Relaxed structures: Co4Cu3

A uniaxial stress strained Co4Cu3 along [100]. Positive strain is tensile. Indices refer to the conventional cell of the ordered crystal (I4/mmm). On the cubic axes of the simpler crystal in which Co and Cu aren't told apart, [100] is of the type <110>. The atoms and the rest of the lattice relaxed, so that the only stress is the imposed one.

Co4Cu3 (I4/mmm), spin-polarized, relaxed in PBEsol:
{"group": "I4/mmm", "cell": {"a": 2.503, "c": 24.167}, "sites": [["Co", "4e", 0, 0, 0.1388], ["Co", "4e", 0, 0, 0.4263], ["Cu", "2a", 0, 0, 0], ["Cu", "4e", 0, 0, 0.2871]]}

Co4Cu3 (I4/mmm), -1% uniaxial strain along [100], spin-polarized, relaxed in PBEsol:
{"group": "Immm", "cell": {"a": 2.478, "b": 2.497, "c": 24.392}, "sites": [["Co", "4i", 0, 0, 0.139], ["Co", "4i", 0, 0, 0.4263], ["Cu", "2a", 0, 0, 0], ["Cu", "4i", 0, 0, 0.2871]]}

Co4Cu3 (I4/mmm), -2% uniaxial strain along [100], spin-polarized, relaxed in PBEsol:
{"group": "Immm", "cell": {"a": 2.453, "b": 2.489, "c": 24.622}, "sites": [["Co", "4i", 0, 0, 0.1391], ["Co", "4i", 0, 0, 0.4264], ["Cu", "2a", 0, 0, 0], ["Cu", "4i", 0, 0, 0.2871]]}

Co4Cu3 (I4/mmm), -3% uniaxial strain along [100], spin-polarized, relaxed in PBEsol:
{"group": "Immm", "cell": {"a": 2.428, "b": 2.481, "c": 24.857}, "sites": [["Co", "4i", 0, 0, 0.1393], ["Co", "4i", 0, 0, 0.4266], ["Cu", "2a", 0, 0, 0], ["Cu", "4i", 0, 0, 0.2871]]}

Co4Cu3 (I4/mmm), -3% uniaxial strain along [100], other dimensions held, spin-polarized, relaxed in PBEsol:
{"group": "Immm", "cell": {"a": 2.428, "b": 2.503, "c": 24.166}, "sites": [["Co", "4i", 0, 0, 0.1393], ["Co", "4i", 0, 0, 0.4265], ["Cu", "2a", 0, 0, 0], ["Cu", "4i", 0, 0, 0.2869]]}
